Relaxed structures: GeO2

One point defect at a time was put into GeO2: O vacancy; Ge vacancy. The perfect cell has 48 atoms. Its lattice was held, and the atoms relaxed.

A neutral O vacancy in GeO2 (P42/mnm), 48-atom cell, relaxed in PBEsol:
{"group": "Fmm2", "cell": {"a": 11.537, "b": 12.524, "c": 12.524}, "sites": [["Ge", "4a", 0, 0, 0.1119], ["Ge", "4a", 0, 0, 0.6282], ["Ge", "8b", 0.25, 0.25, 0.375], ["Ge", "8c", 0, 0.2479, 0.8753], ["Ge", "8d", 0.1168, 0, 0.3722], ["Ge", "8d", 0.1287, 0, 0.8724], ["Ge", "8d", 0.2499, 0, 0.124], ["Ge", "16e", 0.1249, 0.2484, 0.6256], ["O", "4a", 0, 0, 0.4801], ["O", "4a", 0, 0, 0.7781], ["O", "4a", 0, 0, 0.9674], ["O", "8b", 0.25, 0.25, 0.0287], ["O", "8b", 0.25, 0.25, 0.2221], ["O", "8c", 0, 0.2484, 0.7222], ["O", "8c", 0, 0.2492, 0.0286], ["O", "8d", 0.2475, 0, 0.4707], ["O", "8d", 0.2478, 0, 0.2766], ["O", "16e", 0.1224, 0.0962, 0.1277], ["O", "16e", 0.1236, 0.155, 0.3744], ["O", "16e", 0.1257, 0.1519, 0.8755], ["O", "16e", 0.1262, 0.0972, 0.6271]]}

A neutral Ge vacancy in GeO2 (P42/mnm), 48-atom cell, spin-polarized, relaxed in PBEsol:
{"group": "Fmmm", "cell": {"a": 11.537, "b": 12.524, "c": 12.524}, "sites": [["Ge", "4a", 0, 0, 0], ["Ge", "8c", 0, 0.25, 0.25], ["Ge", "8f", 0.25, 0.25, 0.25], ["Ge", "8g", 0.2457, 0, 0.5], ["Ge", "16n", 0.1241, 0, 0.249], ["Ge", "16o", 0.1236, 0.2489, 0.5], ["O", "8h", 0, 0.1506, 0], ["O", "8h", 0, 0.1546, 0.5], ["O", "16k", 0.25, 0.0977, 0.25], ["O", "16m", 0, 0.0973, 0.2487], ["O", "16n", 0.1255, 0, 0.097], ["O", "16n", 0.1322, 0, 0.3974], ["O", "16o", 0.25, 0.1536, 0], ["O", "32p", 0.125, 0.25, 0.1534]]}
